Relaxed structures: HfTiV2Ge2

In HfTiV2Ge2, a fraction x of the Ti atoms was replaced by Co. Every composition used one cell of 12 atoms with 2 of these sites, and the atoms and the lattice relaxed.

HfTiV2Ge2 (started in I4mm), relaxed in SCAN+rVV10 (VASP):
{"group": "Fmm2", "cell": {"a": 5.124, "b": 5.129, "c": 14.089}, "sites": [["Ge", "4a", 0, 0, 0.1897], ["Ge", "4a", 0, 0, 0.4522], ["Hf", "4a", 0, 0, 0.9996], ["Ti", "4a", 0, 0, 0.6458], ["V", "8b", 0.25, 0.25, 0.3204]]}

HfTiV2Ge2 (I4mm), relaxed in r2SCAN+rVV10 (our DFT code):
{"group": "I4mm", "cell": {"a": 3.644, "c": 14.121}, "sites": [["Ge", "2a", 0, 0, 0.548], ["Ge", "2a", 0, 0, 0.8102], ["Hf", "2a", 0, 0, 0.0008], ["Ti", "2a", 0, 0, 0.3533], ["V", "4b", 0, 0.5, 0.1797]]}

Hf2TiCoV4Ge4 (Amm2), relaxed in PBEsol (our DFT code):
{"group": "Amm2", "cell": {"a": 5.105, "b": 5.107, "c": 13.989}, "sites": [["Co", "2a", 0, 0, 0.3276], ["Ge", "2a", 0, 0, 0.5506], ["Ge", "2a", 0, 0, 0.814], ["Ge", "2b", 0.5, 0, 0.0499], ["Ge", "2b", 0.5, 0, 0.3139], ["Hf", "2a", 0, 0, 0.0026], ["Hf", "2b", 0.5, 0, 0.5016], ["Ti", "2b", 0.5, 0, 0.8563], ["V", "8f", 0.2537, 0.2475, 0.6818]]}

Hf2TiCoV4Ge4 (Amm2), relaxed in SCAN+rVV10 (VASP):
{"group": "Amm2", "cell": {"a": 5.1, "b": 5.1, "c": 13.971}, "sites": [["Co", "2a", 0, 0, 0.3294], ["Ge", "2a", 0, 0, 0.5497], ["Ge", "2a", 0, 0, 0.8142], ["Ge", "2b", 0.5, 0, 0.0495], ["Ge", "2b", 0.5, 0, 0.3143], ["Hf", "2a", 0, 0, 0.0024], ["Hf", "2b", 0.5, 0, 0.5015], ["Ti", "2b", 0.5, 0, 0.8566], ["V", "8f", 0.254, 0.2479, 0.6815]]}

Hf2TiCoV4Ge4 (Amm2), relaxed in r2SCAN+rVV10 (our DFT code):
{"group": "Amm2", "cell": {"a": 5.134, "b": 5.136, "c": 14.007}, "sites": [["Co", "2a", 0, 0, 0.327], ["Ge", "2a", 0, 0, 0.5502], ["Ge", "2a", 0, 0, 0.8143], ["Ge", "2b", 0.5, 0, 0.0495], ["Ge", "2b", 0.5, 0, 0.3143], ["Hf", "2a", 0, 0, 0.0032], ["Hf", "2b", 0.5, 0, 0.5023], ["Ti", "2b", 0.5, 0, 0.8553], ["V", "8f", 0.2532, 0.2482, 0.6819]]}

Hf2TiCoV4Ge4 (Amm2), relaxed in HSE06 (our DFT code):
{"group": "Amm2", "cell": {"a": 5.127, "b": 5.128, "c": 14.061}, "sites": [["Co", "2a", 0, 0, 0.33], ["Ge", "2a", 0, 0, 0.5518], ["Ge", "2a", 0, 0, 0.8135], ["Ge", "2b", 0.5, 0, 0.0504], ["Ge", "2b", 0.5, 0, 0.3135], ["Hf", "2a", 0, 0, 0.0021], ["Hf", "2b", 0.5, 0, 0.5012], ["Ti", "2b", 0.5, 0, 0.8548], ["V", "8f", 0.2542, 0.2477, 0.6816]]}

HfCoV2Ge2 (I4mm), relaxed in r2SCAN (our DFT code):
{"group": "I4mm", "cell": {"a": 3.638, "c": 13.669}, "sites": [["Co", "2a", 0, 0, 0.3356], ["Ge", "2a", 0, 0, 0.5465], ["Ge", "2a", 0, 0, 0.8173], ["Hf", "2a", 0, 0, 0.0049], ["V", "4b", 0, 0.5, 0.1838]]}

HfCoV2Ge2 (I4mm), relaxed in PBEsol (our DFT code):
{"group": "I4mm", "cell": {"a": 3.606, "c": 13.596}, "sites": [["Co", "2a", 0, 0, 0.3378], ["Ge", "2a", 0, 0, 0.5462], ["Ge", "2a", 0, 0, 0.8169], ["Hf", "2a", 0, 0, 0.0041], ["V", "4b", 0, 0.5, 0.1834]]}

HfCoV2Ge2 (I4mm), relaxed in r2SCAN+rVV10 (our DFT code):
{"group": "I4mm", "cell": {"a": 3.627, "c": 13.609}, "sites": [["Co", "2a", 0, 0, 0.3373], ["Ge", "2a", 0, 0, 0.5457], ["Ge", "2a", 0, 0, 0.8172], ["Hf", "2a", 0, 0, 0.0046], ["V", "4b", 0, 0.5, 0.1836]]}

HfCoV2Ge2 (I4mm), relaxed in HSE06 (our DFT code):
{"group": "I4mm", "cell": {"a": 3.572, "c": 14.088}, "sites": [["Co", "2a", 0, 0, 0.337], ["Ge", "2a", 0, 0, 0.553], ["Ge", "2a", 0, 0, 0.8159], ["Hf", "2a", 0, 0, 0.9992], ["V", "4b", 0, 0.5, 0.1834]]}
